Relaxed structures: Rb2AsSnH

In Rb2AsSnH, every Sn atom was replaced by Si or Ge. Each began in the structure of Rb2AsSnH, and the atoms and the lattice relaxed within its symmetry.

Rb2AsSnH (P21/m), relaxed in r2SCAN (VASP):
{"group": "P2_1/m", "cell": {"a": 6.987, "b": 4.197, "c": 11.094, "beta": 101.85}, "sites": [["As", "2e", 0.1637, 0.75, 0.7995], ["H", "2e", 0.4359, 0.75, 0.2091], ["Rb", "2e", 0.2043, 0.75, 0.4008], ["Rb", "2e", 0.2815, 0.25, 0.0582], ["Sn", "2e", 0.3145, 0.25, 0.6947]]}

Rb2AsSnH (P21/m), relaxed in SG4 (VASP):
{"group": "P2_1/m", "cell": {"a": 6.934, "b": 4.161, "c": 10.991, "beta": 102.1}, "sites": [["As", "2e", 0.1638, 0.75, 0.7994], ["H", "2e", 0.431, 0.75, 0.2084], ["Rb", "2e", 0.2031, 0.75, 0.4016], ["Rb", "2e", 0.283, 0.25, 0.0574], ["Sn", "2e", 0.3165, 0.25, 0.6938]]}

Rb2AsSnH (P21/m), relaxed in LDA (SIESTA):
{"group": "P2_1/m", "cell": {"a": 6.775, "b": 4.156, "c": 10.675, "beta": 101.62}, "sites": [["As", "2e", 0.1573, 0.75, 0.7991], ["H", "2e", 0.4263, 0.75, 0.2049], ["Rb", "2e", 0.2041, 0.75, 0.4037], ["Rb", "2e", 0.2814, 0.25, 0.0583], ["Sn", "2e", 0.3181, 0.25, 0.6914]]}

Rb2AsSiH (P21/m), relaxed in PBEsol (VASP):
{"group": "P2_1/m", "cell": {"a": 6.57, "b": 3.874, "c": 10.789, "beta": 101.2}, "sites": [["As", "2e", 0.1743, 0.75, 0.7971], ["H", "2e", 0.4569, 0.75, 0.2255], ["Rb", "2e", 0.2121, 0.75, 0.4166], ["Rb", "2e", 0.2833, 0.25, 0.0673], ["Si", "2e", 0.3116, 0.25, 0.6986]]}

Rb2AsSiH (P21/m), relaxed in LDA (SIESTA):
{"group": "P2_1/m", "cell": {"a": 6.449, "b": 3.856, "c": 10.574, "beta": 100.99}, "sites": [["As", "2e", 0.1715, 0.75, 0.7977], ["H", "2e", 0.4506, 0.75, 0.2239], ["Rb", "2e", 0.2134, 0.75, 0.4168], ["Rb", "2e", 0.2826, 0.25, 0.0675], ["Si", "2e", 0.3127, 0.25, 0.6968]]}

Rb2AsGeH (P21/m), relaxed in PBEsol (VASP):
{"group": "P2_1/m", "cell": {"a": 6.649, "b": 3.985, "c": 10.672, "beta": 101.41}, "sites": [["As", "2e", 0.17, 0.75, 0.794], ["Ge", "2e", 0.3163, 0.25, 0.6928], ["H", "2e", 0.4493, 0.75, 0.2198], ["Rb", "2e", 0.207, 0.75, 0.4129], ["Rb", "2e", 0.2838, 0.25, 0.0632]]}

Rb2AsGeH (P21/m), relaxed in SG4 (VASP):
{"group": "P2_1/m", "cell": {"a": 6.664, "b": 3.978, "c": 10.706, "beta": 101.41}, "sites": [["As", "2e", 0.1702, 0.75, 0.7935], ["Ge", "2e", 0.3169, 0.25, 0.6933], ["H", "2e", 0.4502, 0.75, 0.2194], ["Rb", "2e", 0.2063, 0.75, 0.4134], ["Rb", "2e", 0.2846, 0.25, 0.0623]]}

Rb2AsGeH (P21/m), relaxed in LDA (SIESTA):
{"group": "P2_1/m", "cell": {"a": 6.514, "b": 3.982, "c": 10.439, "beta": 101.03}, "sites": [["As", "2e", 0.165, 0.75, 0.7938], ["Ge", "2e", 0.3187, 0.25, 0.6912], ["H", "2e", 0.4433, 0.75, 0.2163], ["Rb", "2e", 0.2073, 0.75, 0.4143], ["Rb", "2e", 0.2834, 0.25, 0.0625]]}

Rb2AsGeH (P21/m), held on the lattice of Rb2AsSnH, relaxed in r2SCAN (VASP):
{"group": "P2_1/m", "cell": {"a": 6.987, "b": 4.197, "c": 11.09, "beta": 101.83}, "sites": [["As", "2e", 0.1757, 0.75, 0.7912], ["Ge", "2e", 0.3165, 0.25, 0.6959], ["H", "2e", 0.4619, 0.75, 0.2174], ["Rb", "2e", 0.201, 0.75, 0.4126], ["Rb", "2e", 0.2883, 0.25, 0.0599]]}

Rb2AsGeH (P21/m), held on the lattice of Rb2AsSnH, relaxed in PBEsol (VASP):
{"group": "P2_1/m", "cell": {"a": 6.913, "b": 4.168, "c": 10.943, "beta": 102.07}, "sites": [["As", "2e", 0.1764, 0.75, 0.7913], ["Ge", "2e", 0.3169, 0.25, 0.6947], ["H", "2e", 0.456, 0.75, 0.218], ["Rb", "2e", 0.2012, 0.75, 0.4128], ["Rb", "2e", 0.288, 0.25, 0.0601]]}

Rb2AsGeH (P21/m), held on the lattice of Rb2AsSnH, relaxed in LDA (SIESTA):
{"group": "P2_1/m", "cell": {"a": 6.775, "b": 4.156, "c": 10.675, "beta": 101.63}, "sites": [["As", "2e", 0.1703, 0.75, 0.7913], ["Ge", "2e", 0.3175, 0.25, 0.6924], ["H", "2e", 0.4513, 0.75, 0.2153], ["Rb", "2e", 0.2034, 0.75, 0.4139], ["Rb", "2e", 0.2869, 0.25, 0.0606]]}
